Relaxed structures: Ni2In3

In Ni2In3, every In atom was replaced by Al, Ga or Ge. Each began in the structure of Ni2In3, and the atoms and the lattice relaxed within its symmetry.

Ni2In3 (P-3m1), relaxed in WC (Quantum ESPRESSO):
{"group": "P-3m1", "cell": {"a": 4.355, "c": 5.278}, "sites": [["In", "1a", 0, 0, 0], ["In", "2d", "1/3", "2/3", 0.6459], ["Ni", "2d", "1/3", "2/3", 0.1412]]}

Ni2In3 (P-3m1), relaxed in revPBE (SIESTA):
{"group": "P-3m1", "cell": {"a": 4.473, "c": 5.42}, "sites": [["In", "1a", 0, 0, 0], ["In", "2d", "1/3", "2/3", 0.6432], ["Ni", "2d", "1/3", "2/3", 0.1371]]}

Ni2Al3 (P-3m1), relaxed in revPBE (SIESTA):
{"group": "P-3m1", "cell": {"a": 4.06, "c": 4.941}, "sites": [["Al", "1a", 0, 0, 0], ["Al", "2d", "1/3", "2/3", 0.647], ["Ni", "2d", "1/3", "2/3", 0.1467]]}

Ni2Ga3 (P-3m1), relaxed in PBEsol (VASP):
{"group": "P-3m1", "cell": {"a": 4.006, "c": 4.86}, "sites": [["Ga", "1a", 0, 0, 0], ["Ga", "2d", "1/3", "2/3", 0.64], ["Ni", "2d", "1/3", "2/3", 0.1419]]}

Ni2Ga3 (P-3m1), relaxed in revPBE (SIESTA):
{"group": "P-3m1", "cell": {"a": 4.119, "c": 4.972}, "sites": [["Ga", "1a", 0, 0, 0], ["Ga", "2d", "1/3", "2/3", 0.6381], ["Ni", "2d", "1/3", "2/3", 0.1394]]}

Ni2Ge3 (P-3m1), relaxed in PBEsol (VASP):
{"group": "P-3m1", "cell": {"a": 4.081, "c": 4.975}, "sites": [["Ge", "1a", 0, 0, 0], ["Ge", "2d", "1/3", "2/3", 0.6496], ["Ni", "2d", "1/3", "2/3", 0.1585]]}

Ni2Ge3 (P-3m1), relaxed in WC (Quantum ESPRESSO) (doubtful: it relaxed to a cell whose proportions differ from the given one's by over 8%):
{"group": "P-3m1", "cell": {"a": 3.937, "c": 5.41}, "sites": [["Ge", "1a", 0, 0, 0], ["Ge", "2d", "1/3", "2/3", 0.6469], ["Ni", "2d", "1/3", "2/3", 0.181]]}

Ni2Ge3 (P-3m1), relaxed in r2SCAN (VASP) (doubtful: it relaxed to a cell whose proportions differ from the given one's by over 8%):
{"group": "P-3m1", "cell": {"a": 3.923, "c": 5.494}, "sites": [["Ge", "1a", 0, 0, 0], ["Ge", "2d", "1/3", "2/3", 0.6452], ["Ni", "2d", "1/3", "2/3", 0.1895]]}

Ni2Ge3 (P-3m1), relaxed in revPBE (SIESTA):
{"group": "P-3m1", "cell": {"a": 4.181, "c": 5.157}, "sites": [["Ge", "1a", 0, 0, 0], ["Ge", "2d", "1/3", "2/3", 0.6491], ["Ni", "2d", "1/3", "2/3", 0.1559]]}
